Relaxed structures: Cd3Hg2S5

In Cd3Hg2S5, every Hg atom was replaced by Mg or Zn. Each began in the structure of Cd3Hg2S5, and the atoms and the lattice relaxed within its symmetry.

Cd3Hg2S5 (I-4m2), relaxed in r2SCAN (our DFT code):
{"group": "I-4m2", "cell": {"a": 4.177, "c": 29.392}, "sites": [["Cd", "2b", 0, 0, 0.5], ["Cd", "4e", 0, 0, 0.2996], ["Hg", "4e", 0, 0, 0.1002], ["S", "2c", 0, 0.5, 0.25], ["S", "4f", 0, 0.5, 0.0494], ["S", "4f", 0, 0.5, 0.651]]}

Cd3Hg2S5 (I-4m2), relaxed in PBEsol (our DFT code):
{"group": "I-4m2", "cell": {"a": 4.14, "c": 29.124}, "sites": [["Cd", "2a", 0, 0, 0], ["Cd", "4e", 0, 0, 0.2004], ["Hg", "4e", 0, 0, 0.3998], ["S", "2d", 0, 0.5, 0.75], ["S", "4f", 0, 0.5, 0.1509], ["S", "4f", 0, 0.5, 0.5495]]}

Cd3Hg2S5 (I-4m2), relaxed in LDA (SIESTA):
{"group": "I-4m2", "cell": {"a": 4.107, "c": 28.796}, "sites": [["Cd", "2b", 0, 0, 0.5], ["Cd", "4e", 0, 0, 0.2995], ["Hg", "4e", 0, 0, 0.1002], ["S", "2c", 0, 0.5, 0.25], ["S", "4f", 0, 0.5, 0.0494], ["S", "4f", 0, 0.5, 0.6511]]}

Cd3Mg2S5 (I-4m2), relaxed in r2SCAN (our DFT code):
{"group": "I-4m2", "cell": {"a": 4.102, "c": 28.836}, "sites": [["Cd", "2a", 0, 0, 0], ["Cd", "4e", 0, 0, 0.198], ["Mg", "4e", 0, 0, 0.401], ["S", "2d", 0, 0.5, 0.75], ["S", "4f", 0, 0.5, 0.1459], ["S", "4f", 0, 0.5, 0.5522]]}

Cd3Zn2S5 (I-4m2), relaxed in LDA (SIESTA):
{"group": "I-4m2", "cell": {"a": 3.937, "c": 28.28}, "sites": [["Cd", "2a", 0, 0, 0], ["Cd", "4e", 0, 0, 0.1965], ["S", "2d", 0, 0.5, 0.75], ["S", "4f", 0, 0.5, 0.1426], ["S", "4f", 0, 0.5, 0.5538], ["Zn", "4e", 0, 0, 0.4018]]}
